Relaxed structures: Ba2AgZn4Al3

One point defect at a time was put into Ba2AgZn4Al3: Ag vacancy; Ag interstitial. The perfect cell has 40 atoms. Its lattice was held, and the atoms relaxed.

Ba2AgZn4Al3 (P-4m2), relaxed in r2SCAN:
{"group": "P-4m2", "cell": {"a": 4.647, "c": 10.534}, "sites": [["Ag", "1a", 0, 0, 0], ["Al", "1b", 0.5, 0.5, 0], ["Al", "2g", 0, 0.5, 0.6235], ["Ba", "2g", 0, 0.5, 0.253], ["Zn", "1c", 0.5, 0.5, 0.5], ["Zn", "1d", 0, 0, 0.5], ["Zn", "2g", 0, 0.5, 0.877]]}

Ba2AgZn4Al3 (P-4m2), relaxed in PBEsol:
{"group": "P-4m2", "cell": {"a": 4.599, "c": 10.372}, "sites": [["Ag", "1a", 0, 0, 0], ["Al", "1b", 0.5, 0.5, 0], ["Al", "2g", 0, 0.5, 0.6245], ["Ba", "2g", 0, 0.5, 0.2526], ["Zn", "1c", 0.5, 0.5, 0.5], ["Zn", "1d", 0, 0, 0.5], ["Zn", "2g", 0, 0.5, 0.8757]]}

A neutral Ag vacancy in Ba2AgZn4Al3 (P-4m2), 40-atom cell, relaxed in r2SCAN:
{"group": "I-4m2", "cell": {"a": 9.294, "c": 21.067}, "sites": [["Ag", "2b", 0, 0, 0.5], ["Ag", "4f", 0, 0.5, 0.0019], ["Al", "8g", 0.2457, 0.2457, 0.5], ["Al", "8i", 0, 0.2493, 0.8118], ["Al", "8i", 0, 0.2513, 0.312], ["Ba", "8i", 0, 0.2459, 0.1239], ["Ba", "8i", 0, 0.2504, 0.6272], ["Zn", "2c", 0, 0.5, 0.25], ["Zn", "2d", 0, 0.5, 0.75], ["Zn", "4e", 0, 0, 0.2497], ["Zn", "8h", 0.249, 0.251, 0.25], ["Zn", "8i", 0, 0.2486, 0.9414], ["Zn", "8i", 0, 0.2486, 0.4377]]}

A neutral Ag vacancy in Ba2AgZn4Al3 (P-4m2), 40-atom cell, relaxed in PBEsol:
{"group": "I-4m2", "cell": {"a": 9.199, "c": 20.745}, "sites": [["Ag", "2b", 0, 0, 0.5], ["Ag", "4f", 0, 0.5, 0.0018], ["Al", "8g", 0.2447, 0.2447, 0.5], ["Al", "8i", 0, 0.2489, 0.8128], ["Al", "8i", 0, 0.251, 0.312], ["Ba", "8i", 0, 0.2466, 0.1239], ["Ba", "8i", 0, 0.2509, 0.627], ["Zn", "2c", 0, 0.5, 0.25], ["Zn", "2d", 0, 0.5, 0.75], ["Zn", "4e", 0, 0, 0.2497], ["Zn", "8h", 0.2498, 0.2502, 0.25], ["Zn", "8i", 0, 0.2462, 0.9415], ["Zn", "8i", 0, 0.2485, 0.4367]]}

A neutral Ag interstitial in Ba2AgZn4Al3 (P-4m2), 40-atom cell, relaxed in r2SCAN:
41
Lattice="0 9.2944 0 -9.2944 0 0 4.6472 4.6472 10.5336" pbc="T T T"
Zn -2.324 9.246 1.228
Zn -6.971 4.647 1.253
Zn -2.324 4.719 1.26
Zn -6.971 9.201 1.292
Ag -6.971 2.257 2.549
Ba -4.18 2.346 2.714
Ba -0.467 2.346 2.714
Ba -4.645 6.964 2.659
Ba -0.003 6.964 2.659
Al -6.971 4.601 3.921
Al -2.324 9.183 4.022
Al -6.971 9.283 3.997
Al -2.324 4.761 4.107
Zn 2.324 2.327 5.275
Zn -4.703 4.652 5.285
Zn 0.055 4.652 5.285
Zn -6.971 6.914 5.26
Zn -2.324 7.007 5.335
Zn -4.634 9.299 5.289
Zn -0.013 9.299 5.289
Zn -2.324 11.56 5.423
Al -4.64 6.97 6.566
Al -0.007 6.97 6.566
Al -4.668 11.623 6.584
Al 0.021 11.623 6.584
Ba -2.324 4.631 7.849
Ba 2.324 9.302 7.829
Ba 2.324 4.631 7.864
Ba -2.324 9.287 7.899
Zn -4.645 6.971 9.207
Zn -0.002 6.971 9.207
Zn -4.649 11.622 9.24
Zn 0.001 11.622 9.24
Al 2.324 6.993 10.425
Ag -4.629 4.669 10.523
Ag -0.018 4.669 10.523
Al -2.324 6.919 10.468
Ag 0.009 9.283 10.517
Ag 4.638 9.283 10.517
Al -2.324 11.598 10.524
Al 2.324 11.614 10.5

A neutral Ag interstitial in Ba2AgZn4Al3 (P-4m2), 40-atom cell, relaxed in PBEsol:
41
Lattice="0 9.1986 0 -9.1986 0 0 4.5993 4.5993 10.3724" pbc="T T T"
Zn -2.3 4.664 1.247
Zn -6.899 4.605 1.263
Zn -6.899 9.098 1.257
Zn -2.3 9.142 1.254
Ag -6.899 2.232 2.512
Ba -4.599 6.891 2.61
Ba 0 6.891 2.61
Ba -4.126 2.317 2.668
Ba -0.474 2.317 2.668
Al -6.899 4.558 3.876
Al -6.899 9.161 3.901
Al -2.3 4.717 3.995
Al -2.3 9.081 3.968
Zn -4.63 4.601 5.204
Zn 0.031 4.601 5.204
Zn -6.899 6.857 5.178
Zn -4.611 9.215 5.207
Zn 0.012 9.215 5.207
Zn 2.3 11.469 5.202
Zn -2.3 6.908 5.262
Zn -2.3 11.477 5.345
Al -4.599 6.905 6.471
Al -0.001 6.905 6.471
Al -4.629 11.506 6.501
Al 0.03 11.506 6.501
Ba -2.3 4.586 7.744
Ba 2.3 4.586 7.735
Ba 2.3 9.206 7.735
Ba -2.3 9.194 7.758
Zn -4.596 6.903 9.054
Zn -0.003 6.903 9.054
Zn -4.599 11.505 9.094
Zn 0 11.505 9.094
Al -2.3 6.862 10.291
Al 2.3 6.899 10.259
Al 2.3 11.503 10.338
Ag -4.6 4.627 10.362
Ag 0.001 4.627 10.362
Ag -4.596 9.19 10.359
Ag -0.003 9.19 10.359
Al -2.3 11.459 10.355
